Relaxed structures: Cr4ZrMo3N8

A uniaxial stress strained Cr4ZrMo3N8 along [010]. Positive strain is tensile. Indices refer to the conventional cell of the ordered crystal (Cm). The atoms and the rest of the lattice relaxed, so that the only stress is the imposed one.

Cr4ZrMo3N8 (Cm), -1.2% uniaxial strain along [010], relaxed in PBEsol:
{"group": "Cm", "cell": {"a": 22.106, "b": 2.768, "c": 4.87, "beta": 102.48}, "sites": [["Cr", "2a", 0.256, 0.5, 0.776], ["Cr", "2a", 0.3751, 0.5, 0.8476], ["Cr", "2a", 0.3757, 0, 0.4087], ["Cr", "2a", 0.4944, 0.5, 0.0154], ["Mo", "2a", 0.1235, 0, 0.1171], ["Mo", "2a", 0.2555, 0, 0.2365], ["Mo", "2a", 0.4945, 0, 0.4761], ["N", "2a", 0.0536, 0, 0.7331], ["N", "2a", 0.0555, 0.5, 0.2101], ["N", "2a", 0.192, 0.5, 0.0257], ["N", "2a", 0.199, 0, 0.5331], ["N", "2a", 0.3161, 0.5, 0.4907], ["N", "2a", 0.3189, 0, 0.9771], ["N", "2a", 0.4285, 0.5, 0.258], ["N", "2a", 0.4351, 0, 0.7752], ["Zr", "2a", 0.1264, 0.5, 0.6196]]}

Cr4ZrMo3N8 (Cm), -2.4% uniaxial strain along [010], relaxed in PBEsol:
{"group": "Cm", "cell": {"a": 22.161, "b": 2.734, "c": 4.888, "beta": 102.52}, "sites": [["Cr", "2a", 0.2559, 0.5, 0.7754], ["Cr", "2a", 0.375, 0.5, 0.8474], ["Cr", "2a", 0.3759, 0, 0.4094], ["Cr", "2a", 0.4944, 0.5, 0.0153], ["Mo", "2a", 0.1235, 0, 0.117], ["Mo", "2a", 0.2555, 0, 0.2363], ["Mo", "2a", 0.4946, 0, 0.4768], ["N", "2a", 0.0537, 0, 0.7363], ["N", "2a", 0.0554, 0.5, 0.2121], ["N", "2a", 0.1919, 0.5, 0.0229], ["N", "2a", 0.1992, 0, 0.5306], ["N", "2a", 0.3162, 0.5, 0.4917], ["N", "2a", 0.3189, 0, 0.9776], ["N", "2a", 0.4283, 0.5, 0.257], ["N", "2a", 0.4352, 0, 0.7747], ["Zr", "2a", 0.1264, 0.5, 0.6194]]}

Cr4ZrMo3N8 (Cm), -3.6% uniaxial strain along [010], relaxed in PBEsol:
{"group": "Cm", "cell": {"a": 22.214, "b": 2.701, "c": 4.907, "beta": 102.57}, "sites": [["Cr", "2a", 0.2558, 0.5, 0.7748], ["Cr", "2a", 0.3749, 0.5, 0.8471], ["Cr", "2a", 0.376, 0, 0.4101], ["Cr", "2a", 0.4944, 0.5, 0.015], ["Mo", "2a", 0.1235, 0, 0.1169], ["Mo", "2a", 0.2556, 0, 0.2362], ["Mo", "2a", 0.4946, 0, 0.4778], ["N", "2a", 0.0537, 0, 0.7398], ["N", "2a", 0.0553, 0.5, 0.2142], ["N", "2a", 0.1919, 0.5, 0.0201], ["N", "2a", 0.1994, 0, 0.5278], ["N", "2a", 0.3163, 0.5, 0.4928], ["N", "2a", 0.3189, 0, 0.9781], ["N", "2a", 0.4282, 0.5, 0.256], ["N", "2a", 0.4353, 0, 0.7741], ["Zr", "2a", 0.1263, 0.5, 0.6193]]}

Cr4ZrMo3N8 (Cm), -3.6% uniaxial strain along [010], other dimensions held, relaxed in PBEsol:
{"group": "Cm", "cell": {"a": 22.045, "b": 2.701, "c": 4.854, "beta": 102.45}, "sites": [["Cr", "2a", 0.2559, 0.5, 0.7735], ["Cr", "2a", 0.375, 0.5, 0.8487], ["Cr", "2a", 0.3758, 0, 0.408], ["Cr", "2a", 0.4944, 0.5, 0.0133], ["Mo", "2a", 0.1236, 0, 0.1173], ["Mo", "2a", 0.2556, 0, 0.2371], ["Mo", "2a", 0.4945, 0, 0.4782], ["N", "2a", 0.0537, 0, 0.7386], ["N", "2a", 0.0554, 0.5, 0.2127], ["N", "2a", 0.1919, 0.5, 0.0214], ["N", "2a", 0.1992, 0, 0.5299], ["N", "2a", 0.3161, 0.5, 0.493], ["N", "2a", 0.3193, 0, 0.979], ["N", "2a", 0.4281, 0.5, 0.2555], ["N", "2a", 0.4353, 0, 0.7747], ["Zr", "2a", 0.1262, 0.5, 0.6192]]}
